Relaxed structures: YGa2Al3N6

One point defect at a time was put into YGa2Al3N6: Ga-on-Al antisite (site 1 of 3); Al vacancy (site 3 of 3). The perfect cell has 36 atoms. Its lattice was held, and the atoms relaxed.

A neutral Ga-on-Al antisite (site 1 of 3) in YGa2Al3N6 (Cm), 36-atom cell, relaxed in PBE (VASP):
36
Lattice="-5.9187 -4.8918 -0.044 5.9187 -4.8918 0.044 -1.8541 0 7.5415" pbc="T T T"
Y 3.114 -6.528 0.502
Y -2.817 -4.892 0.465
Y 3.114 -3.256 0.502
Ga 0.395 -8.152 0.819
Ga 0.381 -4.892 0.833
Ga 0.395 -1.631 0.819
N 0.39 -6.525 2.039
N -5.521 -4.892 1.988
N 0.39 -3.258 2.039
N -2.314 -8.152 2.662
N -2.316 -4.892 2.677
N -2.314 -1.631 2.662
Al -1.335 -6.526 3.022
Al -1.335 -3.257 3.022
Al 4.587 -4.892 3.066
Al -4.104 -4.892 3.422
Al 1.824 -6.529 3.453
Al 1.824 -3.255 3.453
N -4.247 -6.524 4.452
N 1.726 -4.892 4.469
N -4.247 -3.259 4.452
N -0.947 -6.563 4.846
N -6.83 -4.892 4.802
N -0.947 -3.22 4.846
Al -0.054 -8.162 5.384
Ga -0.051 -4.892 5.378
Al -0.054 -1.621 5.384
Ga -2.7 -6.526 5.765
Ga 3.246 -4.892 5.803
Ga -2.7 -3.258 5.765
N -2.769 -8.159 6.878
N -2.778 -4.892 6.881
N -2.769 -1.625 6.878
N 0.125 -8.155 7.24
N 0.125 -1.629 7.24
N 0.122 -4.892 7.292

A neutral Al vacancy (site 3 of 3) in YGa2Al3N6 (Cm), 36-atom cell, spin-polarized, relaxed in PBE (VASP):
35
Lattice="-5.9187 -4.8918 -0.044 5.9187 -4.8918 0.044 -1.8541 0 7.5415" pbc="T T T"
Y 3.146 -6.506 0.511
Y -2.877 -4.892 0.51
Y 3.146 -3.277 0.511
Ga 0.422 -8.135 0.806
Ga 0.38 -4.892 0.834
Ga 0.422 -1.649 0.806
N -5.165 -4.892 1.807
N 0.371 -6.523 2.034
N 0.371 -3.26 2.034
N -2.48 -7.876 2.634
N -2.48 -1.908 2.634
N -2.287 -4.892 2.701
Al -1.311 -6.489 3.045
Al -1.311 -3.295 3.045
Al -4.083 -4.892 3.422
Al 1.764 -6.545 3.47
Al 1.764 -3.239 3.47
N -4.266 -6.507 4.467
N 1.663 -4.892 4.486
N -4.266 -3.277 4.467
N -0.918 -6.505 4.868
N -0.918 -3.279 4.868
N -6.824 -4.892 4.962
Al -0.059 -8.127 5.365
Al -0.058 -4.892 5.409
Al -0.059 -1.657 5.365
Ga -2.708 -6.519 5.763
Ga 3.212 -4.892 5.757
Ga -2.708 -3.265 5.763
N -2.746 -8.158 6.867
N -2.8 -4.892 6.903
N -2.746 -1.626 6.867
N 0.161 -8.106 7.209
N 0.161 -1.678 7.209
N 0.108 -4.892 7.263
